Relaxed structures: ZnO

Biaxial strain was applied to ZnO in the (111) plane. Positive strain is tensile. The atoms and the rest of the lattice relaxed, so that the only stress is the imposed one.

ZnO (F-43m), -0.5% biaxial strain in the (111) plane, relaxed in PBE (ABINIT):
{"group": "R3m", "cell": {"a": 3.245, "c": 8.021}, "sites": [["O", "3a", 0, 0, 0.2493], ["Zn", "3a", 0, 0, 0.0007]]}

ZnO (F-43m), -1.5% biaxial strain in the (111) plane, relaxed in PBE (ABINIT):
{"group": "R3m", "cell": {"a": 3.213, "c": 8.086}, "sites": [["O", "3a", 0, 0, 0.752], ["Zn", "3a", 0, 0, 0.998]]}

ZnO (F-43m), -1.5% biaxial strain in the (111) plane, other dimensions held, relaxed in PBE (ABINIT):
{"group": "R3m", "cell": {"a": 3.213, "c": 7.989}, "sites": [["O", "3a", 0, 0, 0.7512], ["Zn", "3a", 0, 0, 0.9988]]}
